Relaxed structures: PtCu

In PtCu, every Cu atom was replaced by Co or Ag. Each began in the structure of PtCu, and the atoms and the lattice relaxed within its symmetry.

PtAg (R-3m), relaxed in PBE (VASP):
{"group": "R-3m", "cell": {"a": 2.818, "c": 14.304}, "sites": [["Ag", "3b", 0, 0, 0.5], ["Pt", "3a", 0, 0, 0]]}

PtAg (R-3m), held on the lattice of PtCu, relaxed in PBE (VASP):
{"group": "R-3m", "cell": {"a": 2.742, "c": 12.909}, "sites": [["Ag", "3b", 0, 0, 0.5], ["Pt", "3a", 0, 0, 0]]}
